ScLaRu2Sn2 (P4mm)

ScLaRu2Sn2 was built from CaLaRu2Sn2 (P4mm) by replacing Ca by Sc.

Our DFT code relaxed the cell in r2SCAN, with our DFT code's soft PAW datasets, plane waves to 500 eV, Gaussian smearing of 0.1 eV. A copy was also relaxed with PBEsol (our DFT code).

Computing times, on virtual CPUs of a shared AMD EPYC server
Method | k-points | One run
r2SCAN (our DFT code) | 8×8×5 | 53 s on 1 CPU
PBEsol (our DFT code) | 8×8×5 | 32 s on 1 CPU
mBEEF (VASP) | 8×8×5 | not given
r2SCAN+SOC (our DFT code) | 8×8×5 | 79 s on 2 CPUs
HSE06 (our DFT code) | 7×7×4 | 56 s on 4 CPUs
PBEsol+DMFT (w2dynamics) | 8×8×6 | not given
One run is the wall time to compute the 6-atom cell from scratch, at fixed geometry with those k-points, plus any analysis of its bands, orbitals and charges, which differs between methods. DMFT's k-points and times are for primitive cells, which can have fewer atoms, and one run covers its bands and all the iterations of its loop.

The plasma energy is the unscreened one, from the bands' slopes on the Fermi surface, which was sampled on a fine grid of its own, and not on the k-mesh. It is not the plasmon's energy, which is shifted by transitions between bands. Among metals that have been measured, Drude fits to optical data mostly come within 10% of such values for simple and noble metals. They are up to about 40% lower for transition metals and their compounds, and lower still for strongly correlated ones. The mean over directions is a root mean square. The resistivity is only the part that phonons cause in a perfect, ordered crystal, by the Boltzmann equation with harmonic phonons and no thermal expansion. In tests, half of 74 compounds measured 1.1 to 2 times r2SCAN's value, or 1.2 to 2.1 times PBEsol's, in part from their defects. A quarter measured more, carbides often several times as much, and a few about a third less than was computed. The mean over directions is the inverse of the mean conductivity, and is near a polycrystal's value.

Property | r2SCAN | PBEsol
Formation energy (eV/atom) | −0.578 | −0.515
Volume per atom (Å³) | 23.40 | 22.65
Resistivity from phonons at 300 K (mean over directions), in μΩ cm | 53.5 | 55.7
Drude plasma energy (mean over directions), in eV | 2.74 | 2.70

It has no band gap in r2SCAN. It has none in HSE06 either. Dynamical mean-field theory (PBEsol+DMFT in w2dynamics; U = 4.7 eV and J = 0.62 eV on Ru d; no 4f states) describes the paramagnet at 600 K. Such results depend on U and J. The paramagnet is a Fermi liquid. It has a mass enhancement of 1.1 and no large unscreened d moment.

At 0 K, r2SCAN finds no imaginary vibration in a supercell of 108 atoms.

The crystal is tetragonal (P4mm). Its primitive cell in extended XYZ format, in Å:
6
Lattice="4.5043 0 0 0 4.5043 0 0 0 6.92" pbc="T T T"
Sc 0 0 6.582
Ru 2.252 0 4.961
Ru 0 2.252 4.961
Sn 0 0 3.438
Sn 2.252 2.252 6.407
La 2.252 2.252 2.779